Tetragonal YNi2F8 from first principles

The starting structure is that of TbCd2F8 (I-4), with Cd replaced by Ni, and Tb replaced by Y.

Method
VASP relaxed the atoms and the lattice in PBE+U, with PBE PAW potentials (F, Ni_pv, Y_sv), a 520 eV cutoff, Gaussian smearing of 0.05 eV, U = 6.2 eV on Ni d and 7×7×7 k-points along the computed cell's own vectors. r2SCAN was run once at that geometry, with no U, from the same starting spins. The spins are collinear and spin–orbit coupling is left out, so no moment has an orbital part. An atom's moment is the part within a sphere round it, so the atoms' moments needn't add up to the cell's. In a test, such moments on V to Ni lay typically 0.2 to 0.4 μB from measured ordered moments. In a test, a search of spin orders like the one below ended with antiparallel spins for three in four known antiferromagnets, and with parallel ones for seven in eight ferromagnets.

Computing times, on virtual CPUs of a shared server
Method | k-points | Work | Runs | Total CPU time
PBE+U (VASP) | 7×7×7 | 1 cell of 11 atoms, relaxed | 15 | 29 h
r2SCAN (VASP) | 7×7×7 | 1 cell of 11 atoms, fixed geometry | 1 | 77 min
A total includes any relaxation, mostly from another method's geometry, and further runs for band edges, spin states, other properties or references, whose cells and meshes can differ.

The PBE+U formation energy is against the pure elements, each relaxed by the same method but with no U on Ni. It includes the fitted corrections of Wang et al. (2021) that the Materials Project uses: −0.462 eV for each F and −2.541 eV for each Ni. In a test on known compounds, such values lay typically 0.05 eV per atom from measured enthalpies, and over 0.18 in one case of ten. It doesn't show whether the crystal is stable against other compounds.

Results
Property | Method and value
Net spin moment of the 11-atom cell | PBE+U gives 5.00 μB, r2SCAN gives 5.00 μB
Formation energy | PBE+U gives −2.892 eV/atom
Volume | PBE+U gives 12.08 Å³ per atom

In PBE+U the state given has parallel spins, and a gap at the computed k-points. Its spins started with sizes of 1 μB on Ni. The crystal was first relaxed from a start with parallel spins, and two other patterns of signs were then tried at that geometry. The first state is the one given. The nearest other had antiparallel spins that cancel, and lay 46 meV per atom of Ni above it. An order that wasn't tried may lie lower. The relaxation kept the symmetry of the atoms and their starting spins. Any distortions of under 0.02 Å were then averaged out. The crystal started in the space group I-4 and ended in I-42m.

Structure
The crystal is tetragonal, I-42m (No. 121), with a = 4.856 Å, c = 11.274 Å. These and the sites are of the conventional cell, and the computed one has 11 atoms.

Element | Site | Position | Spin moment in PBE+U (μB) | Spin moment in r2SCAN (μB)
F | 8i | 0.2949, 0.2949, 0.4264 | 0.15 | 0.12
F | 8i | 0.3050, 0.3050, 0.1779 | 0.08 | 0.10
Ni | 4e | 0, 0, 0.1889 | 1.98 | 2.01
Y | 2b | 0, 0, 1/2 | 0.02 | 0.04